Crystal record: NbMoIr2Si2 (Pmc21)

NbMoIr2Si2 was built from TaMoIr2Si2 (Pmc21; itself made from TaIrSi by substitution) by replacing Ta by Nb.

The geometry is from PBEsol (VASP, 450 eV cutoff) under symmetry constraints. Values from the machine-learned potential SevenNet-l3i5 and r2SCAN (VASP) follow a separate relaxation.

Computing times, on virtual CPUs of a shared server
Method | k-points | One run
PBEsol (VASP) | 9×5×5 | 2.4 min on 8 CPUs
r2SCAN (VASP) | 9×5×5 | 2.9 min on 12 CPUs
SevenNet-l3i5 | n/a | under 1 s on 1 CPU
One run is the wall time to compute the 12-atom cell from scratch, at fixed geometry with those k-points, plus any analysis of its bands, orbitals and charges, which differs between methods.

The density of states is a broadened average over interpolated bands, and can be 20% or more from the value at the Fermi level itself. The spins were started parallel, and another order may lie lower.

The crystal is orthorhombic (Pmc21). Its primitive cell in POSCAR format:
NbMoIr2Si2
1.0
3.7963 0 0
0 7.1743 0
0 0 6.3127
Si Mo Nb Ir
4 2 2 4
Direct
0.5 0.6196 0.7687
0.5 0.3804 0.2687
0 0.8706 0.234
0 0.1294 0.734
0 0.5804 0.4732
0 0.4196 0.9732
0.5 0.0813 0.0256
0.5 0.9187 0.5256
0.5 0.6883 0.1465
0.5 0.3117 0.6465
0 0.1879 0.352
0 0.8121 0.852

Property | Method and value
Formation energy (eV/atom) | PBEsol gives −0.734, SevenNet-l3i5 gives −0.724
Spin moment per atom (μB) | PBEsol gives 0.07, r2SCAN gives 0.14
Volume per atom (Å³) | PBEsol gives 14.33, SevenNet-l3i5 gives 14.81
Bulk modulus (GPa) | SevenNet-l3i5 gives 221
Density of states within 0.4 eV of E_F (states/eV per atom) | PBEsol gives 0.55, r2SCAN gives 0.39

It has no band gap in PBEsol, and the states at the Fermi level are mainly Mo d, Ir d and Nb d.

At 0 K, SevenNet-l3i5 finds no imaginary vibration in a supercell of 48 atoms.